Relaxed structures: Ca5P8

In Ca5P8, one Ca atom in 10 (site 1 of 3) was replaced by K or La. All runs used one cell of 26 atoms, in which the atoms and the lattice relaxed.

Ca5P8 (C2/m), relaxed in r2SCAN (our DFT code):
{"group": "C2/m", "cell": {"a": 6.912, "b": 11.9, "c": 7.484, "beta": 108.19}, "sites": [["Ca", "2a", 0, 0, 0], ["Ca", "4g", 0, 0.325, 0], ["Ca", "4h", 0, 0.1655, 0.5], ["P", "4i", 0.0526, 0.5, 0.6634], ["P", "4i", 0.2216, 0.5, 0.2578], ["P", "8j", 0.2317, 0.3476, 0.7401]]}

Ca5P8 (C2/m), relaxed in vdW-DF3-opt2 (Quantum ESPRESSO):
{"group": "C2/m", "cell": {"a": 6.865, "b": 11.828, "c": 7.428, "beta": 108.08}, "sites": [["Ca", "2a", 0, 0, 0], ["Ca", "4g", 0, 0.3243, 0], ["Ca", "4h", 0, 0.1652, 0.5], ["P", "4i", 0.0528, 0.5, 0.6648], ["P", "4i", 0.2257, 0.5, 0.2553], ["P", "8j", 0.2339, 0.3453, 0.7404]]}

K substituting for Ca (site 1 of 3) in Ca5P8 (C2/m), 1 in 10, relaxed in r2SCAN (our DFT code):
{"group": "C2/m", "cell": {"a": 14.724, "b": 11.791, "c": 6.973, "beta": 99.64}, "sites": [["Ca", "2d", 0, 0.5, 0.5], ["Ca", "4g", 0, 0.3227, 0], ["Ca", "4h", 0, 0.1727, 0.5], ["Ca", "8j", 0.2477, 0.1638, 0.2516], ["K", "2a", 0, 0, 0], ["P", "4i", 0.1274, 0.5, 0.9065], ["P", "4i", 0.1307, 0, 0.4164], ["P", "4i", 0.1669, 0.5, 0.2189], ["P", "4i", 0.1731, 0, 0.7254], ["P", "8j", 0.1288, 0.3473, 0.3611], ["P", "8j", 0.1375, 0.1574, 0.8534]]}

K substituting for Ca (site 1 of 3) in Ca5P8 (C2/m), 1 in 10, relaxed in PBEsol (our DFT code):
{"group": "C2/m", "cell": {"a": 14.553, "b": 11.692, "c": 6.867, "beta": 99.43}, "sites": [["Ca", "2d", 0, 0.5, 0.5], ["Ca", "4g", 0, 0.3224, 0], ["Ca", "4h", 0, 0.1734, 0.5], ["Ca", "8j", 0.2478, 0.1634, 0.2523], ["K", "2a", 0, 0, 0], ["P", "4i", 0.1263, 0.5, 0.9009], ["P", "4i", 0.1298, 0, 0.4125], ["P", "4i", 0.1665, 0.5, 0.2186], ["P", "4i", 0.1728, 0, 0.7265], ["P", "8j", 0.1287, 0.3454, 0.363], ["P", "8j", 0.1373, 0.1595, 0.8554]]}

K substituting for Ca (site 1 of 3) in Ca5P8 (C2/m), 1 in 10, relaxed in vdW-DF3-opt2 (Quantum ESPRESSO):
{"group": "C2/m", "cell": {"a": 14.623, "b": 11.74, "c": 6.889, "beta": 99.43}, "sites": [["Ca", "2d", 0, 0.5, 0.5], ["Ca", "4g", 0, 0.3221, 0], ["Ca", "4h", 0, 0.1736, 0.5], ["Ca", "8j", 0.2477, 0.1633, 0.2523], ["K", "2a", 0, 0, 0], ["P", "4i", 0.126, 0.5, 0.8993], ["P", "4i", 0.1292, 0, 0.411], ["P", "4i", 0.1664, 0.5, 0.2185], ["P", "4i", 0.1723, 0, 0.7264], ["P", "8j", 0.1286, 0.3449, 0.3637], ["P", "8j", 0.1369, 0.1601, 0.8562]]}

La substituting for Ca (site 1 of 3) in Ca5P8 (C2/m), 1 in 10, relaxed in r2SCAN (our DFT code):
{"group": "C2/m", "cell": {"a": 14.436, "b": 11.958, "c": 6.911, "beta": 99.47}, "sites": [["Ca", "2d", 0, 0.5, 0.5], ["Ca", "4g", 0, 0.3298, 0], ["Ca", "4h", 0, 0.1784, 0.5], ["Ca", "8j", 0.2494, 0.1655, 0.2515], ["La", "2a", 0, 0, 0], ["P", "4i", 0.1265, 0, 0.3998], ["P", "4i", 0.1311, 0.5, 0.9069], ["P", "4i", 0.1667, 0, 0.7176], ["P", "4i", 0.1679, 0.5, 0.2225], ["P", "8j", 0.1301, 0.3471, 0.3622], ["P", "8j", 0.1322, 0.1554, 0.8582]]}

La substituting for Ca (site 1 of 3) in Ca5P8 (C2/m), 1 in 10, relaxed in PBEsol (our DFT code):
{"group": "C2/m", "cell": {"a": 14.251, "b": 11.832, "c": 6.837, "beta": 99.55}, "sites": [["Ca", "2d", 0, 0.5, 0.5], ["Ca", "4g", 0, 0.3291, 0], ["Ca", "4h", 0, 0.1789, 0.5], ["Ca", "8j", 0.2491, 0.1651, 0.2515], ["La", "2a", 0, 0, 0], ["P", "4i", 0.1254, 0, 0.3964], ["P", "4i", 0.1305, 0.5, 0.9027], ["P", "4i", 0.166, 0, 0.718], ["P", "4i", 0.1676, 0.5, 0.2219], ["P", "8j", 0.1303, 0.3456, 0.3638], ["P", "8j", 0.1322, 0.1574, 0.8599]]}

La substituting for Ca (site 1 of 3) in Ca5P8 (C2/m), 1 in 10, relaxed in vdW-DF3-opt2 (Quantum ESPRESSO):
{"group": "C2/m", "cell": {"a": 14.337, "b": 11.881, "c": 6.871, "beta": 99.55}, "sites": [["Ca", "2d", 0, 0.5, 0.5], ["Ca", "4g", 0, 0.3289, 0], ["Ca", "4h", 0, 0.1788, 0.5], ["Ca", "8j", 0.2491, 0.165, 0.2518], ["La", "2a", 0, 0, 0], ["P", "4i", 0.1254, 0, 0.3962], ["P", "4i", 0.13, 0.5, 0.9012], ["P", "4i", 0.166, 0, 0.7187], ["P", "4i", 0.1672, 0.5, 0.2215], ["P", "8j", 0.1299, 0.345, 0.3642], ["P", "8j", 0.1321, 0.1584, 0.8605]]}
